Relaxed structures: Ta2C

Biaxial strain was applied to Ta2C in the (11-20) plane. Positive strain is tensile. The atoms and the rest of the lattice relaxed, so that the only stress is the imposed one.

Ta2C (P-3m1), -1.5% biaxial strain in the (11-20) plane, relaxed in r2SCAN (VASP):
{"group": "C2/m", "cell": {"a": 5.313, "b": 3.145, "c": 4.872, "beta": 90.0}, "sites": [["C", "2a", 0, 0, 0], ["Ta", "4i", 0.1666, 0.5, 0.7453]]}

Ta2C (P-3m1), -1.5% biaxial strain in the (11-20) plane, relaxed in PBEsol (GPAW):
{"group": "C2/m", "cell": {"a": 5.285, "b": 3.129, "c": 4.85, "beta": 90.0}, "sites": [["C", "2a", 0, 0, 0], ["Ta", "4i", 0.1662, 0.5, 0.7456]]}

Ta2C (P-3m1), +1.5% biaxial strain in the (11-20) plane, relaxed in r2SCAN (VASP):
{"group": "C2/m", "cell": {"a": 5.474, "b": 3.085, "c": 5.02, "beta": 90.0}, "sites": [["C", "2a", 0, 0, 0], ["Ta", "4i", 0.1665, 0.5, 0.7478]]}

Ta2C (P-3m1), +1.5% biaxial strain in the (11-20) plane, relaxed in PBEsol (GPAW):
{"group": "C2/m", "cell": {"a": 5.446, "b": 3.069, "c": 4.997, "beta": 90.0}, "sites": [["C", "2a", 0, 0, 0], ["Ta", "4i", 0.167, 0.5, 0.7481]]}

Ta2C (P-3m1), +3% biaxial strain in the (11-20) plane, relaxed in r2SCAN (VASP):
{"group": "C2/m", "cell": {"a": 5.555, "b": 3.06, "c": 5.094, "beta": 90.0}, "sites": [["C", "2a", 0, 0, 0], ["Ta", "4i", 0.166, 0.5, 0.7492]]}

Ta2C (P-3m1), +3% biaxial strain in the (11-20) plane, relaxed in PBEsol (GPAW):
{"group": "C2/m", "cell": {"a": 5.527, "b": 3.044, "c": 5.071, "beta": 90.0}, "sites": [["C", "2a", 0, 0, 0], ["Ta", "4i", 0.1672, 0.5, 0.7496]]}

Ta2C (P-3m1), +3% biaxial strain in the (11-20) plane, other dimensions held, relaxed in r2SCAN (VASP):
{"group": "C2/m", "cell": {"a": 5.555, "b": 3.114, "c": 5.094, "beta": 90.0}, "sites": [["C", "2a", 0, 0, 0], ["Ta", "4i", 0.1662, 0.5, 0.7501]]}

Ta2C (P-3m1), +3% biaxial strain in the (11-20) plane, other dimensions held, relaxed in PBEsol (GPAW):
{"group": "C2/m", "cell": {"a": 5.527, "b": 3.098, "c": 5.071, "beta": 90.0}, "sites": [["C", "2a", 0, 0, 0], ["Ta", "4i", 0.1669, 0.5, 0.7506]]}
